Relaxed structures: Ga4NP3

Shear strain was applied to Ga4NP3 between [100] and [001]. The strain is the decrease of the right angle between them, in hundredths of a radian. Indices refer to the conventional cell of the ordered crystal (P-4m2). On the cubic axes of the simpler crystal in which N and P aren't told apart, [001] is of the type <100> and [100] is of the type <110>. Only the atoms relaxed in the strained cells.

Ga4NP3 (P-4m2), relaxed in PBE (our DFT code):
{"group": "P-4m2", "cell": {"a": 3.741, "c": 10.451}, "sites": [["Ga", "2g", 0, 0.5, 0.094], ["Ga", "2g", 0, 0.5, 0.6359], ["N", "1b", 0.5, 0.5, 0], ["P", "1c", 0.5, 0.5, 0.5], ["P", "2e", 0, 0, 0.2293]]}

Ga4NP3 (P-4m2), relaxed in revPBE+D3(BJ) (GPAW):
{"group": "P-4m2", "cell": {"a": 3.72, "c": 10.376}, "sites": [["Ga", "2g", 0, 0.5, 0.0928], ["Ga", "2g", 0, 0.5, 0.6362], ["N", "1b", 0.5, 0.5, 0], ["P", "1c", 0.5, 0.5, 0.5], ["P", "2e", 0, 0, 0.2286]]}

Ga4NP3 (P-4m2), +2.25% shear strain between [100] and [001], relaxed in PBE (our DFT code):
{"group": "Pm", "cell": {"a": 3.741, "b": 3.741, "c": 10.452, "beta": 91.29}, "sites": [["Ga", "1a", 0.496, 0, 0.6359], ["Ga", "1a", 0.5011, 0, 0.094], ["Ga", "1b", 0.9968, 0.5, 0.364], ["Ga", "1b", 0.9976, 0.5, 0.906], ["N", "1b", 0.5001, 0.5, 0], ["P", "1a", 0.001, 0, 0.7708], ["P", "1a", 0.0055, 0, 0.2293], ["P", "1b", 0.5018, 0.5, 0.5]]}

Ga4NP3 (P-4m2), +2.25% shear strain between [100] and [001], relaxed in revPBE+D3(BJ) (GPAW):
{"group": "Pm", "cell": {"a": 3.721, "b": 3.72, "c": 10.378, "beta": 91.29}, "sites": [["Ga", "1a", 0.4953, 0, 0.6362], ["Ga", "1a", 0.5016, 0, 0.0928], ["Ga", "1b", 0.9961, 0.5, 0.3638], ["Ga", "1b", 0.9964, 0.5, 0.9072], ["N", "1b", 0.5004, 0.5, 0], ["P", "1a", 0.0013, 0, 0.7714], ["P", "1a", 0.0069, 0, 0.2287], ["P", "1b", 0.5019, 0.5, 0.5]]}

Ga4NP3 (P-4m2), +2.25% shear strain between [100] and [001], relaxed in r2SCAN (our DFT code):
{"group": "Pm", "cell": {"a": 3.704, "b": 3.704, "c": 10.331, "beta": 91.29}, "sites": [["Ga", "1a", 0.496, 0, 0.6362], ["Ga", "1a", 0.501, 0, 0.0933], ["Ga", "1b", 0.9969, 0.5, 0.3638], ["Ga", "1b", 0.9973, 0.5, 0.9067], ["N", "1b", 0.5003, 0.5, 0], ["P", "1a", 0.0011, 0, 0.7713], ["P", "1a", 0.0055, 0, 0.2288], ["P", "1b", 0.5019, 0.5, 0.5]]}

Ga4NP3 (P-4m2), +4.5% shear strain between [100] and [001], relaxed in PBE (our DFT code):
{"group": "Pm", "cell": {"a": 3.742, "b": 3.741, "c": 10.454, "beta": 92.58}, "sites": [["Ga", "1a", 0.4919, 0, 0.6358], ["Ga", "1a", 0.5023, 0, 0.0939], ["Ga", "1b", 0.9936, 0.5, 0.3639], ["Ga", "1b", 0.9952, 0.5, 0.9059], ["N", "1b", 0.5003, 0.5, 0.0001], ["P", "1a", 0.0021, 0, 0.7709], ["P", "1a", 0.0111, 0, 0.2294], ["P", "1b", 0.5035, 0.5, 0.5001]]}

Ga4NP3 (P-4m2), +4.5% shear strain between [100] and [001], relaxed in revPBE+D3(BJ) (GPAW):
{"group": "Pm", "cell": {"a": 3.721, "b": 3.72, "c": 10.38, "beta": 92.58}, "sites": [["Ga", "1a", 0.4906, 0, 0.6361], ["Ga", "1a", 0.5035, 0, 0.0927], ["Ga", "1b", 0.9921, 0.5, 0.9071], ["Ga", "1b", 0.9923, 0.5, 0.3636], ["N", "1b", 0.5012, 0.5, 0.0001], ["P", "1a", 0.0023, 0, 0.7715], ["P", "1a", 0.0139, 0, 0.2289], ["P", "1b", 0.5039, 0.5, 0.5001]]}

Ga4NP3 (P-4m2), +4.5% shear strain between [100] and [001], relaxed in r2SCAN (our DFT code):
{"group": "Pm", "cell": {"a": 3.705, "b": 3.704, "c": 10.333, "beta": 92.58}, "sites": [["Ga", "1a", 0.492, 0, 0.6361], ["Ga", "1a", 0.502, 0, 0.0932], ["Ga", "1b", 0.9938, 0.5, 0.3636], ["Ga", "1b", 0.9945, 0.5, 0.9066], ["N", "1b", 0.5006, 0.5, 0.0001], ["P", "1a", 0.0023, 0, 0.7714], ["P", "1a", 0.011, 0, 0.2289], ["P", "1b", 0.5038, 0.5, 0.5001]]}

Ga4NP3 (P-4m2), +6.75% shear strain between [100] and [001], relaxed in PBE (our DFT code):
{"group": "Pm", "cell": {"a": 3.743, "b": 3.741, "c": 10.457, "beta": 93.87}, "sites": [["Ga", "1a", 0.4878, 0, 0.6356], ["Ga", "1a", 0.5034, 0, 0.0937], ["Ga", "1b", 0.9905, 0.5, 0.3636], ["Ga", "1b", 0.9927, 0.5, 0.9059], ["N", "1b", 0.5005, 0.5, 0.0002], ["P", "1a", 0.0031, 0, 0.771], ["P", "1a", 0.0168, 0, 0.2297], ["P", "1b", 0.5053, 0.5, 0.5003]]}

Ga4NP3 (P-4m2), +6.75% shear strain between [100] and [001], relaxed in revPBE+D3(BJ) (GPAW):
{"group": "Pm", "cell": {"a": 3.722, "b": 3.72, "c": 10.383, "beta": 93.87}, "sites": [["Ga", "1a", 0.4859, 0, 0.6359], ["Ga", "1a", 0.5053, 0, 0.0926], ["Ga", "1b", 0.9882, 0.5, 0.9071], ["Ga", "1b", 0.9885, 0.5, 0.3633], ["N", "1b", 0.5019, 0.5, 0.0001], ["P", "1a", 0.0034, 0, 0.7716], ["P", "1a", 0.0209, 0, 0.2291], ["P", "1b", 0.5059, 0.5, 0.5002]]}

Ga4NP3 (P-4m2), +6.75% shear strain between [100] and [001], relaxed in r2SCAN (our DFT code):
{"group": "Pm", "cell": {"a": 3.706, "b": 3.704, "c": 10.336, "beta": 93.87}, "sites": [["Ga", "1a", 0.4879, 0, 0.6359], ["Ga", "1a", 0.5031, 0, 0.093], ["Ga", "1b", 0.9907, 0.5, 0.3634], ["Ga", "1b", 0.9917, 0.5, 0.9066], ["N", "1b", 0.5009, 0.5, 0.0002], ["P", "1a", 0.0033, 0, 0.7716], ["P", "1a", 0.0166, 0, 0.2291], ["P", "1b", 0.5057, 0.5, 0.5003]]}
